Relaxed structures: NiAl7

Films of NiAl7 with (11-20) faces were cut to different thicknesses. Each has the bulk's composition, and bare surfaces. The in-plane lattice was held at the bulk's, and all atoms relaxed.

The (11-20) surface of NiAl7 (P-6m2), 4.2 Å film, relaxed in PBEsol (Quantum ESPRESSO):
24
Lattice="17.5708 0 0 0 4.9007 0 0 0 15.8323" pbc="T T F"
Al 1.731 0.748 6.451
Al 15.84 0.748 6.451
Al 6.434 1.118 6.51
Al 11.137 1.118 6.51
Al 3.987 2.247 6.491
Al 13.584 2.247 6.491
Al 8.785 2.455 6.502
Ni 0 2.306 6.75
Al 8.785 0.082 7.916
Al 1.874 3.256 7.916
Al 15.697 3.256 7.916
Al 6.468 3.502 7.916
Al 11.103 3.502 7.916
Ni 0 4.767 7.916
Al 4.102 4.783 7.916
Al 13.469 4.783 7.916
Ni 0 2.306 9.082
Al 6.434 1.118 9.323
Al 11.137 1.118 9.323
Al 3.987 2.247 9.341
Al 13.584 2.247 9.341
Al 8.785 2.455 9.33
Al 1.731 0.748 9.381
Al 15.84 0.748 9.381

The (11-20) surface of NiAl7 (P-6m2), 5.7 Å film, relaxed in PBEsol (Quantum ESPRESSO):
32
Lattice="17.5708 0 0 0 4.9007 0 0 0 17.2485" pbc="T T F"
Al 1.865 0.89 6.561
Al 15.706 0.89 6.561
Al 4.145 2.325 6.612
Al 8.785 2.329 6.622
Al 13.426 2.325 6.612
Al 6.485 0.955 6.652
Al 11.086 0.955 6.652
Ni 0 2.271 6.958
Al 1.861 3.352 7.845
Al 6.452 3.383 7.803
Al 11.118 3.383 7.803
Al 15.71 3.352 7.845
Al 4.127 4.825 7.83
Al 8.785 4.812 7.841
Al 13.444 4.825 7.83
Ni 0 4.868 7.822
Al 1.861 0.902 9.404
Al 6.452 0.933 9.446
Al 11.118 0.933 9.446
Al 15.71 0.902 9.404
Ni 0 2.417 9.427
Al 4.127 2.375 9.418
Al 8.785 2.362 9.408
Al 13.444 2.375 9.418
Ni 0 4.721 10.291
Al 6.485 3.406 10.596
Al 11.086 3.406 10.596
Al 4.145 4.775 10.637
Al 8.785 4.779 10.627
Al 13.426 4.775 10.637
Al 1.865 3.34 10.687
Al 15.706 3.34 10.687

The (11-20) surface of NiAl7 (P-6m2), 7.1 Å film, relaxed in PBEsol (Quantum ESPRESSO):
40
Lattice="17.5708 0 0 0 4.9007 0 0 0 18.6646" pbc="T T F"
Al 6.552 0.787 6.52
Al 11.019 0.787 6.52
Al 8.785 2.372 6.504
Al 1.953 1 6.583
Al 15.618 1 6.583
Al 4.291 2.315 6.594
Al 13.28 2.315 6.594
Ni 0 4.731 7.289
Ni 0 2.142 7.433
Al 1.941 3.444 7.804
Al 15.63 3.444 7.804
Al 6.492 3.233 7.922
Al 11.079 3.233 7.922
Al 4.217 4.799 7.89
Al 8.785 4.818 7.91
Al 13.353 4.799 7.89
Al 6.442 0.771 9.332
Al 11.129 0.771 9.332
Al 1.303 0.994 9.332
Al 16.268 0.994 9.332
Al 3.945 2.299 9.332
Al 13.625 2.299 9.332
Al 8.785 2.392 9.332
Ni 0 3.59 9.332
Al 6.492 3.233 10.742
Al 11.079 3.233 10.742
Al 4.217 4.799 10.775
Al 8.785 4.818 10.754
Al 13.353 4.799 10.775
Al 1.941 3.444 10.861
Al 15.63 3.444 10.861
Ni 0 2.142 11.232
Ni 0 4.731 11.376
Al 6.552 0.787 12.145
Al 11.019 0.787 12.145
Al 1.953 1 12.082
Al 15.618 1 12.082
Al 4.291 2.315 12.071
Al 13.28 2.315 12.071
Al 8.785 2.372 12.161
